Crystal record: EuZnAlP2 (P2/m)

This crystal was derived from EuZnAlP2 (P21/m; itself made from EuZn2P2 by substitution) by rearranging the Al and Zn atoms into a pattern of space group P2/m.

We optimised the atoms and lattice with plane-wave PBE in VASP, keeping the symmetry. For comparison we relaxed it with the machine-learned potential SevenNet-l3i5.

Computing times, on virtual CPUs of a shared server
Method | k-points | One run
PBE (VASP) | 5×8×5 | 12 min on 16 CPUs
SevenNet-l3i5 | n/a | under 1 s on 1 CPU
One run is the wall time to compute the 10-atom cell from scratch, at fixed geometry with those k-points, plus any analysis of its bands, orbitals and charges, which differs between methods.

The density of states is a broadened average over interpolated bands, and can be 20% or more from the value at the Fermi level itself. The orbitals' densities at the program's own Fermi level add up to more than the PBE density of states. Two such values in three are over 10% too low, and some by half. The formation energy's elemental references include orthorhombic P. PBE: Without U the 4f levels lie too near the Fermi level. The spins were started parallel, and another order may lie lower.

data_EuZnAlP2
_symmetry_space_group_name_H-M 'P2/m'
_symmetry_Int_Tables_number 10
_cell_length_a 6.601
_cell_length_b 4.168
_cell_length_c 7.203
_cell_angle_alpha 90
_cell_angle_beta 90.1
_cell_angle_gamma 90
loop_
_atom_site_label
_atom_site_fract_x
_atom_site_fract_y
_atom_site_fract_z
Al1 0.3593 0 0.3313
Zn1 0.6499 0.5 0.1643
P1 0.2732 0.5 0.1704
P2 0.277 0 0.6628
Eu1 0 0.5 0.5
Eu2 0 0 0

Property | PBE | SevenNet-l3i5
Formation energy (eV/atom) | −0.714 | −0.740
Spin moment per atom (μB) | 1.40 | n/a
Volume per atom (Å³) | 19.82 | 20.30
Bulk modulus (GPa) | n/a | 59
Density of states within 0.4 eV of E_F (states/eV per atom) | 0.50 | n/a

It has no band gap in PBE.

At 0 K, SevenNet-l3i5 finds no imaginary vibration in a supercell of 20 atoms.